Relaxed structures: BaPbSr2Hf4O12

Hydrostatic pressure was applied to BaPbSr2Hf4O12. The atoms and the lattice relaxed at each pressure.

BaPbSr2Hf4O12 (I4/mmm), at 5 GPa, relaxed in PBE (Quantum ESPRESSO):
{"group": "I4/mmm", "cell": {"a": 5.836, "c": 16.513}, "sites": [["Ba", "2a", 0, 0, 0], ["Hf", "8g", 0, 0.5, 0.1261], ["O", "4c", 0, 0.5, 0], ["O", "4d", 0, 0.5, 0.25], ["O", "16m", 0.2497, 0.2497, 0.3717], ["Pb", "2b", 0, 0, 0.5], ["Sr", "4e", 0, 0, 0.2522]]}

BaPbSr2Hf4O12 (I4/mmm), at 10 GPa, relaxed in PBE (Quantum ESPRESSO):
{"group": "I4/mmm", "cell": {"a": 5.786, "c": 16.37}, "sites": [["Ba", "2a", 0, 0, 0], ["Hf", "8g", 0, 0.5, 0.126], ["O", "4c", 0, 0.5, 0], ["O", "4d", 0, 0.5, 0.25], ["O", "16m", 0.2497, 0.2497, 0.3716], ["Pb", "2b", 0, 0, 0.5], ["Sr", "4e", 0, 0, 0.2519]]}

BaPbSr2Hf4O12 (I4/mmm), at 15 GPa, relaxed in PBE (Quantum ESPRESSO):
{"group": "I4/mmm", "cell": {"a": 5.74, "c": 16.242}, "sites": [["Ba", "2a", 0, 0, 0], ["Hf", "8g", 0, 0.5, 0.126], ["O", "4c", 0, 0.5, 0], ["O", "4d", 0, 0.5, 0.25], ["O", "16m", 0.2498, 0.2498, 0.3715], ["Pb", "2b", 0, 0, 0.5], ["Sr", "4e", 0, 0, 0.2516]]}
